Computed properties of HfTi2Nb3C3N3 (Cm)

This crystal was built from HfTi2Nb3N6 (C2/m; itself made from NbN by substitution) by replacing 50% of the N by C in an ordered pattern.

Structure relaxed by PBEsol in our DFT code. Relaxed separately: the machine-learned potential MACE-MPA-0.

Computing times, on virtual CPUs of a shared Intel Xeon (Granite Rapids) server
Method | k-points | One run
PBEsol (our DFT code) | 10×5×10 | 2.8 min on 2 CPUs
LAK (VASP) | 10×5×10 | not given
MACE-MPA-0 | n/a | under 1 s on 1 CPU
One run is the wall time to compute the 12-atom cell from scratch, at fixed geometry with those k-points, plus any analysis of its bands, orbitals and charges, which differs between methods.

The density of states is a broadened average over interpolated bands, and can be 20% or more from the value at the Fermi level itself. The formation energy's elemental references include diamond-cubic C.

Method | Formation energy (eV/atom) | Volume per atom (Å³) | Bulk modulus (GPa) | Density of states within 0.4 eV of E_F (states/eV per atom)
PBEsol | −1.225 | 10.60 | n/a | 0.32
MACE-MPA-0 | −1.129 | 10.88 | 267 | n/a

It has no band gap in PBEsol, and the states at the Fermi level are mainly Nb d and Ti d.

At 0 K, MACE-MPA-0 finds no imaginary vibration in a supercell of 24 atoms.

The crystal is monoclinic (Cm). Its primitive cell in extended XYZ format, in Å:
12
Lattice="0 3.1073 0 6.2345 0 0.0008 -1.5562 -1.5536 -6.5682" pbc="T T T"
C 1.5 0 -4.387
C 4.666 0 -0.027
C 3.172 1.554 -2.182
N -0.025 1.554 -2.23
N 4.727 0 -4.351
N -0.012 1.554 -6.541
Ti 4.621 0 -2.211
Ti 0.05 1.554 -4.311
Nb 1.578 0 -6.559
Nb 3.064 1.554 -4.354
Nb 1.622 0 -2.245
Hf 6.225 1.554 -0.005